Relaxed structures: PbCd4Se5

Biaxial strain was applied to PbCd4Se5 in the (010) plane. Positive strain is tensile. Indices refer to the conventional cell of the ordered crystal (Imm2). The atoms and the rest of the lattice relaxed, so that the only stress is the imposed one.

PbCd4Se5 (Imm2), -0.75% biaxial strain in the (010) plane, relaxed in PBE (VASP):
{"group": "Imm2", "cell": {"a": 4.393, "b": 23.008, "c": 6.248}, "sites": [["Cd", "4d", 0, 0.2057, 0.9907], ["Cd", "4d", 0, 0.3932, 0], ["Pb", "2a", 0, 0, 0.9986], ["Se", "2b", 0, 0.5, 0.8055], ["Se", "4d", 0, 0.1108, 0.7432], ["Se", "4d", 0, 0.3003, 0.7391]]}

PbCd4Se5 (Imm2), +0.75% biaxial strain in the (010) plane, relaxed in PBE (VASP):
{"group": "Imm2", "cell": {"a": 4.459, "b": 22.623, "c": 6.342}, "sites": [["Cd", "4d", 0, 0.2051, 0.9943], ["Cd", "4d", 0, 0.3932, 0.002], ["Pb", "2a", 0, 0, 0.0025], ["Se", "2b", 0, 0.5, 0.8021], ["Se", "4d", 0, 0.1104, 0.7391], ["Se", "4d", 0, 0.3, 0.7372]]}

PbCd4Se5 (Imm2), +1.5% biaxial strain in the (010) plane, relaxed in PBE (VASP):
{"group": "Imm2", "cell": {"a": 4.492, "b": 22.438, "c": 6.39}, "sites": [["Cd", "4d", 0, 0.2047, 0.9958], ["Cd", "4d", 0, 0.3932, 0.003], ["Pb", "2a", 0, 0, 0.0044], ["Se", "2b", 0, 0.5, 0.8005], ["Se", "4d", 0, 0.1101, 0.7373], ["Se", "4d", 0, 0.2999, 0.7364]]}

PbCd4Se5 (Imm2), +1.5% biaxial strain in the (010) plane, other dimensions held, relaxed in PBE (VASP):
{"group": "Imm2", "cell": {"a": 4.492, "b": 22.813, "c": 6.39}, "sites": [["Cd", "4d", 0, 0.2048, 0.9938], ["Cd", "4d", 0, 0.393, 0.002], ["Pb", "2a", 0, 0, 0.0036], ["Se", "2b", 0, 0.5, 0.8018], ["Se", "4d", 0, 0.1102, 0.7389], ["Se", "4d", 0, 0.2999, 0.7376]]}
